Relaxed structures: Ti2ZnN

In Ti2ZnN, one N atom in 8 was replaced by H or F. All runs used one cell of 32 atoms, in which the atoms and the lattice relaxed.

Ti2ZnN (P63/mmc), relaxed in HSEsol:
{"group": "P6_3/mmc", "cell": {"a": 2.972, "c": 13.242}, "sites": [["N", "2a", 0, 0, 0], ["Ti", "4f", "1/3", "2/3", 0.5835], ["Zn", "2c", "1/3", "2/3", 0.25]]}

H substituting for N in Ti2ZnN (P63/mmc), 1 in 8, relaxed in r2SCAN:
{"group": "P-3m1", "cell": {"a": 5.999, "c": 13.364}, "sites": [["H", "1a", 0, 0, 0], ["N", "1b", 0, 0, 0.5], ["N", "3e", 0, 0.5, 0], ["N", "3f", 0, 0.5, 0.5], ["Ti", "2d", "1/3", "2/3", 0.0828], ["Ti", "2d", "1/3", "2/3", 0.4157], ["Ti", "6i", 0.1666, 0.3333, 0.5845], ["Ti", "6i", 0.1726, 0.3451, 0.9132], ["Zn", "2d", "1/3", "2/3", 0.749], ["Zn", "6i", 0.1666, 0.3331, 0.25]]}

H substituting for N in Ti2ZnN (P63/mmc), 1 in 8, relaxed in PBEsol:
{"group": "P-3m1", "cell": {"a": 5.959, "c": 13.28}, "sites": [["H", "1a", 0, 0, 0], ["N", "1b", 0, 0, 0.5], ["N", "3e", 0, 0.5, 0], ["N", "3f", 0, 0.5, 0.5], ["Ti", "2d", "1/3", "2/3", 0.0829], ["Ti", "2d", "1/3", "2/3", 0.4158], ["Ti", "6i", 0.1666, 0.3333, 0.5842], ["Ti", "6i", 0.1725, 0.345, 0.9133], ["Zn", "2d", "1/3", "2/3", 0.749], ["Zn", "6i", 0.1664, 0.3329, 0.25]]}

H substituting for N in Ti2ZnN (P63/mmc), 1 in 8, relaxed in HSE06:
{"group": "P-3m1", "cell": {"a": 5.988, "c": 13.421}, "sites": [["H", "1a", 0, 0, 0], ["N", "1b", 0, 0, 0.5], ["N", "3e", 0, 0.5, 0], ["N", "3f", 0, 0.5, 0.5], ["Ti", "2d", "1/3", "2/3", 0.0811], ["Ti", "2d", "1/3", "2/3", 0.4176], ["Ti", "6i", 0.1665, 0.333, 0.5828], ["Ti", "6i", 0.1731, 0.3462, 0.915], ["Zn", "2d", "1/3", "2/3", 0.749], ["Zn", "6i", 0.1668, 0.3336, 0.2502]]}

H substituting for N in Ti2ZnN (P63/mmc), 1 in 8, relaxed in HSEsol:
{"group": "P-3m1", "cell": {"a": 5.942, "c": 13.287}, "sites": [["H", "1a", 0, 0, 0], ["N", "1b", 0, 0, 0.5], ["N", "3e", 0, 0.5, 0], ["N", "3f", 0, 0.5, 0.5], ["Ti", "2d", "1/3", "2/3", 0.0815], ["Ti", "2d", "1/3", "2/3", 0.4171], ["Ti", "6i", 0.1665, 0.333, 0.5832], ["Ti", "6i", 0.173, 0.3461, 0.9145], ["Zn", "2d", "1/3", "2/3", 0.749], ["Zn", "6i", 0.1667, 0.3335, 0.2502]]}

F substituting for N in Ti2ZnN (P63/mmc), 1 in 8, relaxed in r2SCAN:
{"group": "P-3m1", "cell": {"a": 6.007, "c": 13.386}, "sites": [["F", "1a", 0, 0, 0], ["N", "1b", 0, 0, 0.5], ["N", "3e", 0, 0.5, 0], ["N", "3f", 0, 0.5, 0.5], ["Ti", "2d", "1/3", "2/3", 0.0842], ["Ti", "2d", "1/3", "2/3", 0.4154], ["Ti", "6i", 0.1664, 0.3328, 0.5843], ["Ti", "6i", 0.1779, 0.3558, 0.9096], ["Zn", "2d", "1/3", "2/3", 0.745], ["Zn", "6i", 0.1656, 0.3313, 0.2502]]}

F substituting for N in Ti2ZnN (P63/mmc), 1 in 8, relaxed in PBEsol:
{"group": "P-3m1", "cell": {"a": 5.975, "c": 13.269}, "sites": [["F", "1a", 0, 0, 0], ["N", "1b", 0, 0, 0.5], ["N", "3e", 0, 0.5, 0], ["N", "3f", 0, 0.5, 0.5], ["Ti", "2d", "1/3", "2/3", 0.0843], ["Ti", "2d", "1/3", "2/3", 0.4154], ["Ti", "6i", 0.1664, 0.3329, 0.584], ["Ti", "6i", 0.1772, 0.3544, 0.9104], ["Zn", "2d", "1/3", "2/3", 0.7457], ["Zn", "6i", 0.1654, 0.3307, 0.2502]]}

F substituting for N in Ti2ZnN (P63/mmc), 1 in 8, relaxed in HSE06:
{"group": "P-3m1", "cell": {"a": 5.988, "c": 13.471}, "sites": [["F", "1a", 0, 0, 0], ["N", "1b", 0, 0, 0.5], ["N", "3e", 0, 0.5, 0], ["N", "3f", 0, 0.5, 0.5], ["Ti", "2d", "1/3", "2/3", 0.0826], ["Ti", "2d", "1/3", "2/3", 0.4171], ["Ti", "6i", 0.1664, 0.3328, 0.5828], ["Ti", "6i", 0.1791, 0.3582, 0.9108], ["Zn", "2d", "1/3", "2/3", 0.7444], ["Zn", "6i", 0.1658, 0.3317, 0.2502]]}

F substituting for N in Ti2ZnN (P63/mmc), 1 in 8, relaxed in HSEsol:
{"group": "P-3m1", "cell": {"a": 5.942, "c": 13.319}, "sites": [["F", "1a", 0, 0, 0], ["N", "1b", 0, 0, 0.5], ["N", "3e", 0, 0.5, 0], ["N", "3f", 0, 0.5, 0.5], ["Ti", "2d", "1/3", "2/3", 0.083], ["Ti", "2d", "1/3", "2/3", 0.4165], ["Ti", "6i", 0.1664, 0.3329, 0.5833], ["Ti", "6i", 0.1782, 0.3563, 0.9109], ["Zn", "2d", "1/3", "2/3", 0.745], ["Zn", "6i", 0.1655, 0.331, 0.2501]]}
